Computed properties of GaScAl2O6 (I-42m)

This crystal was derived from LaScAl2O6 (I-42m; itself made from LaAlO3 by substitution) by replacing La by Y, then replacing Y by Ga.

Method
Structure relaxed by PBEsol in our DFT code. Also run on that structure: the hybrid HSE06 (our DFT code). Relaxed separately: the machine-learned potential MACE-MPA-0.

Computing times, on virtual CPUs of a shared Intel Xeon (Granite Rapids) server
Method | k-points | One run
PBEsol (our DFT code) | 6×6×6 | 26 s on 1 CPU
mBJ (VASP) | 6×6×6 | not given
HSE06 (our DFT code) | 4×4×4 | 2 min on 1 CPU
MACE-MPA-0 | n/a | under 1 s on 1 CPU
One run is the wall time to compute the 10-atom cell from scratch, at fixed geometry with those k-points, plus any analysis of its bands, orbitals and charges, which differs between methods.

A machine-learned potential finds that this structure, once disturbed, distorts and gains at least 188 meV per atom. In PBEsol, the valence edge lies off the points of symmetry and was only roughly located, which at times puts the hole mass 10% or more off.

Properties
Property | Method and value
Band gap (eV) | PBEsol gives 2.22, HSE06 gives 3.78
Formation energy (eV/atom) | PBEsol gives −2.631, MACE-MPA-0 gives −2.683
Volume per atom (Å³) | PBEsol gives 9.29, MACE-MPA-0 gives 9.60
Harmonic-mean electron mass (m_e) | PBEsol gives 0.676
Harmonic-mean hole mass (m_e) | PBEsol gives 1.33
Highest TO phonon at Γ (cm⁻¹) | PBEsol gives 1017, MACE-MPA-0 gives 1007

In PBEsol the gap is nearly direct; the valence edge is mainly O p; the conduction edge is mainly Ga s and O p. mBJ in the program VASP disagrees on the harmonic-mean electron mass, giving 1.045 m_e.

Stability
At 0 K, PBEsol finds it unstable, with imaginary vibration at the zone centre (down to 316i cm⁻¹).

Structure
The crystal is tetragonal (I-42m). Its primitive cell in POSCAR format:
GaScAl2O6
1.0
-2.5807 2.5807 3.488
2.5807 -2.5807 3.488
2.5807 2.5807 -3.488
O Al Sc Ga
6 2 1 1
Direct
0.5679 0.5679 0.6672
0.9006 0.9006 0.3328
0.0994 0.4321 0
0.4321 0.0994 0
0.5 0 0.5
0 0.5 0.5
0.75 0.25 0.5
0.25 0.75 0.5
0 0 0
0.5 0.5 0